Monoclinic MgCo2O3 from first principles

MgCo2O3 was built from MgNi2O3 (Immm) by rearranging the Mg and Ni atoms into a pattern of space group C2/m, then replacing Ni by Co.

We optimised the atoms and lattice with plane-wave r2SCAN in VASP, keeping the symmetry. For comparison we relaxed it with PBEsol (VASP) and the machine-learned potential PET-OMat-S.

Computing times, on virtual CPUs of a shared Intel Xeon server
Method | k-points | One run
r2SCAN (VASP) | 8×8×7 | not given
PBEsol (VASP) | 8×8×7 | not given
PET-OMat-S | n/a | under 1 s on 1 CPU
PBEsol+DMFT (w2dynamics) | 8×8×6 | 22 min on 16 CPUs
One run is the wall time to compute the 12-atom cell from scratch, at fixed geometry with those k-points, plus any analysis of its bands, orbitals and charges, which differs between methods. DMFT's k-points and times are for primitive cells, which can have fewer atoms, and one run covers its bands and all the iterations of its loop.

The density of states is a broadened average over interpolated bands, and can be 20% or more from the value at the Fermi level itself. The spins were started parallel, and another order may lie lower.

The crystal is monoclinic (C2/m). Its primitive cell in extended XYZ format, in Å:
12
Lattice="-1.4827 -2.1117 4.4169 1.5418 2.1117 4.3966 -2.9936 4.2018 0.0201" pbc="T T T"
O -1.487 -0.021 4.376
O -1.448 4.223 4.375
O 0.142 2.101 5.875
O -3.056 2.101 5.896
O 0.015 2.091 2.979
O -2.969 2.111 2.999
Mg 0.059 0 8.778
Mg 0.02 0 2.973
Co -1.466 2.101 4.581
Co -1.449 2.101 7.19
Co 0.039 0 5.876
Co -1.487 2.101 1.479

Property | r2SCAN | PBEsol | PET-OMat-S
Band gap (eV) | 0.24 | 0.00 | n/a
Formation energy (eV/atom) | −1.721 | −1.334 | n/a
Spin moment per atom (μB) | 1.00 | 1.00 | n/a
Volume per atom (Å³) | 9.31 | 9.16 | 9.78
Bulk modulus (GPa) | n/a | n/a | 151
Density of states within 0.4 eV of E_F (states/eV per atom) | n/a | 0.83 | n/a

The r2SCAN gap is so narrow that the bands may be crossed or inverted. Dynamical mean-field theory (PBEsol+DMFT in w2dynamics; U = 8.1 eV and J = 0.88 eV on Co d; a static U of 8 eV on O p) describes the paramagnet at 600 K. Such results depend on U and J, and a gap is typically 0.6 eV off. The paramagnet is an insulator, whose states are 86% Co d just below the gap and 93% just above. It has a gap of about 4.0 eV and unscreened d moments of up to 2.9 μB.

A sample of this composition has been made, with a cell that fits Fm-3m (Khussain et al., 2024).

At 0 K, PET-OMat-S finds no imaginary vibration at the zone centre.